Relaxed structures: KNa2P

In KNa2P, a fraction x of the P atoms was replaced by As. Every composition used one cell of 12 atoms with 3 of these sites, and the atoms and the lattice relaxed.

KNa2P (Immm), relaxed in r2SCAN (our DFT code):
{"group": "Immm", "cell": {"a": 5.073, "b": 5.074, "c": 7.175}, "sites": [["K", "2a", 0, 0, 0], ["Na", "4j", 0, 0.5, 0.25], ["P", "2c", 0, 0, 0.5]]}

KNa2P (Immm), relaxed in PBEsol (our DFT code):
{"group": "Immm", "cell": {"a": 5.065, "b": 5.067, "c": 7.163}, "sites": [["K", "2a", 0, 0, 0], ["Na", "4j", 0, 0.5, 0.25], ["P", "2c", 0, 0, 0.5]]}

KNa2P (Immm), relaxed in LDA (VASP):
{"group": "Immm", "cell": {"a": 4.963, "b": 4.965, "c": 7.02}, "sites": [["K", "2a", 0, 0, 0], ["Na", "4j", 0, 0.5, 0.2499], ["P", "2c", 0, 0, 0.5]]}

K3Na6AsP2 (Immm), relaxed in PBEsol (our DFT code):
{"group": "Immm", "cell": {"a": 5.108, "b": 7.219, "c": 15.313}, "sites": [["As", "2d", 0, 0.5, 0], ["K", "2a", 0, 0, 0], ["K", "4i", 0, 0, 0.3353], ["Na", "4h", 0, 0.2559, 0.5], ["Na", "8l", 0, 0.2473, 0.1691], ["P", "4j", 0, 0.5, 0.3332]]}

K3Na6AsP2 (Immm), relaxed in LDA (VASP):
{"group": "Immm", "cell": {"a": 5.003, "b": 7.07, "c": 15.004}, "sites": [["As", "2d", 0, 0.5, 0], ["K", "2a", 0, 0, 0], ["K", "4i", 0, 0, 0.335], ["Na", "4h", 0, 0.2555, 0.5], ["Na", "8l", 0, 0.2473, 0.1689], ["P", "4j", 0, 0.5, 0.3331]]}

K3Na6As2P (Immm), relaxed in PBEsol (our DFT code):
{"group": "Immm", "cell": {"a": 5.148, "b": 7.273, "c": 15.43}, "sites": [["As", "4j", 0, 0.5, 0.3336], ["K", "2a", 0, 0, 0], ["K", "4i", 0, 0, 0.3304], ["Na", "4h", 0, 0.2436, 0.5], ["Na", "8l", 0, 0.2535, 0.1637], ["P", "2d", 0, 0.5, 0]]}

KNa2As (Immm), relaxed in r2SCAN (our DFT code):
{"group": "Immm", "cell": {"a": 5.185, "b": 5.187, "c": 7.332}, "sites": [["As", "2c", 0, 0, 0.5], ["K", "2a", 0, 0, 0], ["Na", "4j", 0, 0.5, 0.25]]}

KNa2As (Immm), relaxed in PBEsol (our DFT code):
{"group": "Immm", "cell": {"a": 5.183, "b": 5.185, "c": 7.328}, "sites": [["As", "2c", 0, 0, 0.5], ["K", "2a", 0, 0, 0], ["Na", "4j", 0, 0.5, 0.25]]}
